Computed properties of Ba2LaTaS6 (R-3)

This crystal was built from Ba2LaTaO6 (R-3) by replacing O by S.

How was it computed?
We optimised the atoms and lattice with plane-wave r2SCAN in our DFT code, keeping the symmetry. We then ran G0W0@HSE06 (VASP) on the result. For comparison we relaxed it with PBEsol (our DFT code).

Computing times, on virtual CPUs of a shared AMD EPYC server
Method | k-points | One run
r2SCAN (our DFT code) | 5×5×5 | 40 s on 1 CPU
PBEsol (our DFT code) | 5×5×5 | 25 s on 1 CPU
r2SCAN+D3(BJ) (our DFT code) | 5×5×5 | 30 s on 1 CPU
DSH (our DFT code) | 3×3×3 | 72 s on 1 CPU
HSE06 (our DFT code) | 2×2×2 | 35 s on 1 CPU
G0W0@HSE06 (VASP) | 2×2×2 | not given
evGW@r2SCAN (VASP) | 2×2×2 | not given
One run is the wall time to compute the 10-atom cell from scratch, at fixed geometry with those k-points, plus any analysis of its bands, orbitals and charges, which differs between methods. One run of DSH (our DFT code) leaves out the run for its permittivity. Semilocal runs correct the energies, forces and stresses of HSE06 (our DFT code) for a coarse k-mesh, and a single run's time leaves them out.

The G0W0@HSE06 gap is rough, as its basis and k-mesh aren't fully converged. The formation energy's elemental references include the S8 molecule. A static permittivity above about 25 can be sensitive to the pseudopotentials for Ba and Ta. Programs then differ by 10 to 40%, and two that agree can share an error.

What does the calculation predict?
Property | r2SCAN | G0W0@HSE06 | PBEsol
Band gap (eV) | 1.49 | 2.29 | 1.11
Formation energy (eV/atom) | −2.019 | n/a | −1.764
Volume per atom (Å³) | 27.20 | n/a | 26.24
Mean static permittivity | 61.7 | n/a | n/a

In r2SCAN the valence edge is mainly S p; the conduction edge is mainly Ta d. evGW@r2SCAN tends to overestimate gaps. The self-consistent evGW@r2SCAN in the program VASP gives a band gap of 2.50 eV.

What is known of its stability?
At 0 K, r2SCAN finds no imaginary vibration at the zone centre, though PBEsol finds it unstable against strain.

Where are the atoms?
The crystal is trigonal (R-3). Its primitive cell in extended XYZ format, in Å:
10
Lattice="3.6978 2.1349 5.7422 -3.6978 2.1349 5.7422 0 -4.2698 5.7422" pbc="T T T"
S -1.406 -1.435 10.006
S 1.406 1.435 7.22
S 1.946 -0.5 10.006
S -1.946 0.5 7.22
S -0.54 1.936 10.006
S 0.54 -1.936 7.22
Ba 0 0 4.461
Ba 0 0 12.765
La 0 0 0
Ta 0 0 8.613